Relaxed structures: CuIn4

In CuIn4, every Cu atom was replaced by Ni, Ag or Au. Each began in the structure of CuIn4, and the atoms and the lattice relaxed within its symmetry.

CuIn4 (I4/mmm), unstable to distortion according to a learned potential, relaxed in r2SCAN:
{"group": "I4/mmm", "cell": {"a": 3.13, "c": 23.027}, "sites": [["Cu", "2a", 0, 0, 0], ["In", "4e", 0, 0, 0.1914], ["In", "4e", 0, 0, 0.4239]]}

CuIn4 (I4/mmm), unstable to distortion according to a learned potential, relaxed in PBEsol:
{"group": "I4/mmm", "cell": {"a": 3.124, "c": 22.542}, "sites": [["Cu", "2a", 0, 0, 0], ["In", "4e", 0, 0, 0.1917], ["In", "4e", 0, 0, 0.4232]]}

AgIn4 (I4/mmm), relaxed in r2SCAN:
{"group": "I4/mmm", "cell": {"a": 3.257, "c": 22.581}, "sites": [["Ag", "2a", 0, 0, 0], ["In", "4e", 0, 0, 0.195], ["In", "4e", 0, 0, 0.4136]]}

AgIn4 (I4/mmm), relaxed in PBEsol:
{"group": "I4/mmm", "cell": {"a": 3.295, "c": 21.369}, "sites": [["Ag", "2a", 0, 0, 0], ["In", "4e", 0, 0, 0.1951], ["In", "4e", 0, 0, 0.414]]}

AuIn4 (I4/mmm), relaxed in r2SCAN:
{"group": "I4/mmm", "cell": {"a": 3.376, "c": 21.07}, "sites": [["Au", "2a", 0, 0, 0], ["In", "4e", 0, 0, 0.1947], ["In", "4e", 0, 0, 0.4162]]}

AuIn4 (I4/mmm), relaxed in PBEsol:
{"group": "I4/mmm", "cell": {"a": 3.349, "c": 20.834}, "sites": [["Au", "2a", 0, 0, 0], ["In", "4e", 0, 0, 0.1947], ["In", "4e", 0, 0, 0.4159]]}

AgIn4 (I4/mmm), held on the lattice of CuIn4, relaxed in r2SCAN:
{"group": "I4/mmm", "cell": {"a": 3.13, "c": 23.015}, "sites": [["Ag", "2a", 0, 0, 0], ["In", "4e", 0, 0, 0.195], ["In", "4e", 0, 0, 0.4128]]}

AgIn4 (I4/mmm), held on the lattice of CuIn4, relaxed in PBEsol:
{"group": "I4/mmm", "cell": {"a": 3.124, "c": 22.542}, "sites": [["Ag", "2a", 0, 0, 0], ["In", "4e", 0, 0, 0.1952], ["In", "4e", 0, 0, 0.413]]}
